Crystal record: VW2N3 (P-62c)

VW2N3 was derived from WN (P-6m2) by replacing 33.3% of the W by V in an ordered pattern.

r2SCAN: meta-GGA DFT (VASP), gave the structure
PBEsol: plane-wave DFT (VASP), relaxed for itself
LDA: plane-wave DFT (GPAW), relaxed for itself

Computing times, on virtual CPUs of a shared Intel Xeon server
Method | k-points | One run
r2SCAN (VASP) | 7×7×6 | not given
PBEsol (VASP) | 7×7×6 | not given
LDA (GPAW) | 7×7×6 | 8.2 min on 8 CPUs
SCAN+rVV10 (VASP) | 7×7×6 | not given
revTPSS (VASP) | 7×7×6 | not given
HSE06 (VASP) | 6×6×6 | not given
PBEsol+DMFT (w2dynamics) | 10×10×8 | not given
One run is the wall time to compute the 12-atom cell from scratch, at fixed geometry with those k-points, plus any analysis of its bands, orbitals and charges, which differs between methods. HSE06 (VASP) takes its exact exchange from every second k-point along each axis. DMFT's k-points and times are for primitive cells, which can have fewer atoms, and one run covers its bands and all the iterations of its loop.

The thermal expansion is from quasi-harmonic theory to first order, for the perfect crystal. Against 74 measured crystals, r2SCAN's mean coefficient was typically 10% off, and one time in ten 30% or more. PBEsol's was no worse, at 9% and 21%. The phonons were computed in supercells, with k-meshes of their own and a smearing of 0.3 eV. The heat capacity is that of harmonic phonons and any free electrons at the static lattice, with the work of expansion. Against 65 measured crystals, the heat capacity in r2SCAN or PBEsol was typically 1.5% off, and one time in ten 5% or more.

Method | Formation energy (eV/atom) | Volume per atom (Å³) | Mean linear thermal expansion coefficient at 300 K (10⁻⁶/K) | Heat capacity at constant pressure at 300 K (J/(K·mol of atoms))
r2SCAN | −0.657 | 9.70 | 5.32 | 19.4
PBEsol | −0.747 | 9.55 | 5.19 | 19.3
LDA | −0.967 | 9.31 | n/a | n/a

It has no band gap in r2SCAN, and the states at the Fermi level are mainly V d and W d. It has none in HSE06 either. Dynamical mean-field theory (PBEsol+DMFT in w2dynamics; U = 5.8 eV and J = 0.64 eV on V d; a static U of 6 eV on N p) describes the paramagnet at 600 K. Such results depend on U and J, and some true Mott insulators stay metals. The paramagnet is a Fermi liquid. It has a mass enhancement of 1.2 and no large unscreened d moment.

At 0 K, r2SCAN finds no imaginary vibration at the zone centre.

{"space_group": "P-62c (No. 190)", "abc_angstrom": [4.901, 4.901, 5.596], "angles": [90, 90, 120], "sites": [["N", "6g", 0, 0.3358, 0], ["V", "2d", 0.6667, 0.3333, 0.25], ["W", "2c", 0.3333, 0.6667, 0.25], ["W", "2b", 0, 0, 0.25]]}